Relaxed structures: GaAl3N4

One point defect at a time was put into strained GaAl3N4: N vacancy (site 1 of 4); N vacancy (site 2 of 4); Ga vacancy. The perfect cell has 32 atoms. Its lattice was held, and the atoms relaxed.

GaAl3N4 (Cm), under -2.25% of biaxial strain in the (001) plane ({10-11} on the underlying hexagonal axes), relaxed in PBEsol (VASP):
{"group": "Cm", "cell": {"a": 11.191, "b": 3.06, "c": 5.453, "beta": 117.25}, "sites": [["Al", "2a", 0.002, 0.5, 0.836], ["Al", "2a", 0.2505, 0, 0.9173], ["Al", "2a", 0.4991, 0.5, 0.335], ["Ga", "2a", 0.2494, 0.5, 0.4174], ["N", "2a", 0.0553, 0.5, 0.2189], ["N", "2a", 0.0606, 0, 0.7223], ["N", "2a", 0.3098, 0.5, 0.1392], ["N", "2a", 0.3133, 0, 0.6538]]}

A neutral N vacancy (site 1 of 4) in GaAl3N4 (Cm), under -2.25% of biaxial strain in the (001) plane ({10-11} on the underlying hexagonal axes), 32-atom cell, spin-polarized, relaxed in PBEsol (VASP):
31
Lattice="-1.614 5.903 0 3.2196 -2.2919 4.8459 9.1892 -0.6596 -4.8565" pbc="T T T"
N 8.715 0.797 -3.799
N 7.898 3.746 -3.778
Ga 7.086 0.351 -2.861
Ga 6.269 3.3 -2.825
N 7.34 -1.144 -1.69
N 6.544 1.769 -1.69
N 10.278 -0.349 -1.361
N 9.477 2.579 -1.361
N 3.655 2.586 -1.347
Al 11.577 -1.593 -0.808
Al 4.943 1.304 -0.794
Al 4.112 4.344 -0.794
Al 8.684 -0.782 -0.431
Al 7.885 2.14 -0.431
Al 2.085 2.156 -0.397
Al 1.386 5.137 -0.388
N 9.004 -2.296 0.615
N 2.401 0.661 0.688
N 8.185 0.652 0.66
N 1.596 3.604 0.688
N 6.135 -1.488 1.062
N 5.331 1.451 1.062
Al 0.821 0.224 1.622
Al 6.623 0.225 1.623
Al 0.013 3.177 1.622
Al 5.826 3.179 1.586
Ga 3.73 1.021 2.038
Ga 2.924 3.97 2.038
N 3.99 -0.495 3.177
N 3.251 2.475 3.201
Al 1.618 2.028 4.06

A neutral N vacancy (site 2 of 4) in GaAl3N4 (Cm), under -2.25% of biaxial strain in the (001) plane ({10-11} on the underlying hexagonal axes), 32-atom cell, relaxed in PBEsol (VASP):
31
Lattice="-1.614 5.903 0 3.2196 -2.2919 4.8459 9.1892 -0.6596 -4.8565" pbc="T T T"
N 8.769 0.833 -3.773
N 7.973 3.744 -3.773
Ga 7.118 0.372 -2.823
Ga 6.317 3.301 -2.823
N 7.4 -1.149 -1.688
N 6.589 1.802 -1.667
N 4.477 -0.359 -1.361
N 3.671 2.587 -1.361
N 10.286 -0.36 -1.336
N 9.476 2.591 -1.28
Al 11.607 -1.573 -0.783
Al 4.977 1.361 -0.801
Al 10.806 1.357 -0.783
Al 4.172 4.313 -0.82
Al 2.067 2.182 -0.452
Al 1.275 5.076 -0.452
Al 8.705 -0.792 -0.401
Al 7.885 2.156 -0.37
N 2.395 0.655 0.64
N 8.992 -2.287 0.692
N 8.192 0.641 0.692
N 6.068 -1.513 1.043
N 5.331 1.458 1.048
Al 0.852 0.233 1.639
Al 6.594 0.201 1.613
Al 5.779 3.182 1.613
Al 0.097 3.199 1.682
Ga 2.73 3.919 1.919
Ga 3.712 1.015 2.005
N 3.98 -0.5 3.133
N 3.172 2.456 3.133

A neutral Ga vacancy in GaAl3N4 (Cm), under -2.25% of biaxial strain in the (001) plane ({10-11} on the underlying hexagonal axes), 32-atom cell, spin-polarized, relaxed in PBEsol (VASP):
31
Lattice="-1.614 5.903 0 3.2196 -2.2919 4.8459 9.1892 -0.6596 -4.8565" pbc="T T T"
N 8.71 0.799 -3.774
N 7.905 3.744 -3.774
Al 9.997 -0.439 -3.217
Ga 7.093 0.356 -2.827
Ga 6.287 3.303 -2.827
N 7.374 -1.156 -1.695
N 6.596 1.804 -1.687
N 4.489 -0.343 -1.369
N 3.69 2.579 -1.369
N 10.248 -0.37 -1.339
N 9.49 2.595 -1.343
Al 11.58 -1.581 -0.787
Al 10.779 1.35 -0.787
Al 5.003 1.368 -0.816
Al 4.144 4.305 -0.813
Al 8.663 -0.803 -0.396
Al 2.146 2.144 -0.409
Al 7.895 2.159 -0.403
Al 1.324 5.15 -0.409
N 1.525 3.589 0.556
N 8.988 -2.303 0.675
N 2.376 0.65 0.676
N 8.18 0.653 0.675
N 6.215 -1.473 0.969
N 5.327 1.456 1.037
Al 6.579 0.208 1.625
Al 0.044 3.184 1.635
Al 5.769 3.168 1.625
Ga 3.717 1.016 1.976
N 3.968 -0.366 3.247
N 3.23 2.334 3.247
